Nb2MnPd (P4/mmm)

The starting structure is a calculated one from the Alexandria database (agm001148066).

How was it computed?
r2SCAN: meta-GGA DFT (our DFT code), gave the structure
HSE06: hybrid DFT (our DFT code), at the r2SCAN geometry
PBEsol: plane-wave DFT (our DFT code), relaxed for itself
PET-OMat-S: machine-learned potential, relaxed for itself

Computing times, on virtual CPUs of a shared AMD EPYC server
Method | k-points | One run
r2SCAN (our DFT code) | 12×12×5 | 29 s on 1 CPU
r2SCAN (VASP) | 12×12×5 | not given
PBEsol (our DFT code) | 12×12×5 | 19 s on 1 CPU
TM (VASP) | 12×12×5 | not given
r2SCAN (our DFT code, second run) | 12×12×5 | 25 s on 1 CPU
HSE06 (our DFT code) | 11×11×5 | 24 s on 4 CPUs
HSE03 (our DFT code) | 11×11×5 | 25 s on 4 CPUs
PET-OMat-S | n/a | under 1 s on 1 CPU
One run is the wall time to compute the 4-atom cell from scratch, at fixed geometry with those k-points, plus any analysis of its bands, orbitals and charges, which differs between methods.

The properties listed below are for a state with no moment on Mn. The formation energy's elemental references include antiferromagnetic fcc Mn. The Fermi velocity is from interpolated bands, which at times puts it 10 to 20% too low. HSE06 tends to make a metal's bands too wide and its moments too large, so a GGA is often nearer to measurement. The density of states is a broadened average over interpolated bands, and can be 20% or more from the value at the Fermi level itself.

What does the calculation predict?
Property | Method and value
Formation energy (eV/atom) | r2SCAN gives −0.088, PBEsol gives −0.183, PET-OMat-S gives −0.151
Volume per atom (Å³) | r2SCAN gives 15.32, PBEsol gives 14.98, PET-OMat-S gives 15.66
Bulk modulus (GPa) | PBEsol gives 213, PET-OMat-S gives 184
Density of states at E_F (states/eV per atom) | r2SCAN gives 0.60, HSE06 gives 0.31, PBEsol gives 0.75
Highest phonon at Γ (cm⁻¹) | PBEsol gives 238, PET-OMat-S gives 216
Mean Fermi velocity (10⁵ m/s) | r2SCAN gives 3.7, HSE06 gives 6.0, PBEsol gives 3.3

It has no band gap in r2SCAN, and the states at the Fermi level are mainly Nb d and Mn d. It has none in HSE06 or HSE03 either.

What is known of its stability?
At 0 K, PBEsol finds no imaginary vibration at the zone centre, though PET-OMat-S finds it unstable, with imaginary vibration in a supercell of 64 atoms (down to 58i cm⁻¹).

Where are the atoms?
The crystal is tetragonal (P4/mmm). Its primitive cell in POSCAR format:
Nb2MnPd
1.0
2.9078 0 0
0 2.9078 0
0 0 7.2487
Mn Nb Pd
1 2 1
Direct
0.5 0.5 0
0 0 0.2195
0 0 0.7805
0.5 0.5 0.5